Crystal record: RuPtAu (P3m1)

This crystal was built from RuPtCu (P3m1; itself made from Pt by substitution) by replacing Cu by Au.

Structure relaxed by PBEsol in the program Quantum ESPRESSO. Relaxed separately: the machine-learned potential MACE-MPA-0.

Computing times, on virtual CPUs of a shared server
Method | k-points | One run
PBEsol (Quantum ESPRESSO) | 15×15×5 | 1.9 min on 1 CPU
MS2 (GPAW) | 15×15×5 | not given
MACE-MPA-0 | n/a | under 1 s on 1 CPU
One run is the wall time to compute the 3-atom cell from scratch, at fixed geometry with those k-points, plus any analysis of its bands, orbitals and charges, which differs between methods.

The plasma energy is the unscreened one, from the bands' slopes on the Fermi surface, which was sampled on a fine grid of its own, and not on the k-mesh. It is not the plasmon's energy, which is shifted by transitions between bands. Among metals that have been measured, Drude fits to optical data mostly come within 10% of such values for simple and noble metals. They are up to about 40% lower for transition metals and their compounds, and lower still for strongly correlated ones. The mean over directions is a root mean square. Spin-orbit coupling can matter with Au and Pt: in tests on metals with 5d elements, it lowered the plasma energy by 5% typically and 17% at most. The product ρλ of resistivity and mean free path follows from the Fermi surface alone, which was sampled on a fine grid of its own, and not on the k-mesh. It assumes one mean free path λ for all electrons, and gives neither ρ nor λ by itself. The smaller it is, the less resistivity a thin film's or wire's surfaces add. As a guide to real films it is rough: among metals that have been measured, fits to resistivity against thickness match it for some, and are larger for most, at times tenfold. The mean over directions is a harmonic one, and can be far from the value in any one direction: here the values in the basal plane and along c differ by a factor of up to 1.6. Spin-orbit coupling can matter with Au and Pt: in tests on W and Pt, it raised ρλ by 10 to 25%.

The crystal is trigonal (P3m1). Its primitive cell in JSON:
{"lattice_angstrom": [[2.7662, 0.0, 0.0], [-1.3831, 2.3956, 0.0], [0.0, 0.0, 6.8131]], "species": ["Au", "Ru", "Pt"], "fractional": [[0.3333, 0.6667, 0.3386], [0.6667, 0.3333, 0.6756], [0.0, 0.0, 0.9858]]}

Property | Method and value
Formation energy (eV/atom) | PBEsol gives 0.177, MACE-MPA-0 gives 0.193
Volume per atom (Å³) | PBEsol gives 15.05, MACE-MPA-0 gives 15.71
Drude plasma energy (mean over directions), in eV | PBEsol gives 6.09
Resistivity times mean free path, ρλ (mean over directions), in 10⁻¹⁶ Ω m² | PBEsol gives 7.29

It has no band gap in PBEsol, and the states at the Fermi level are mainly Ru d and Pt d.

At 0 K, MACE-MPA-0 finds it unstable, with imaginary vibration in a supercell of 12 atoms (down to 31i cm⁻¹). In PBEsol it is unstable against its elements.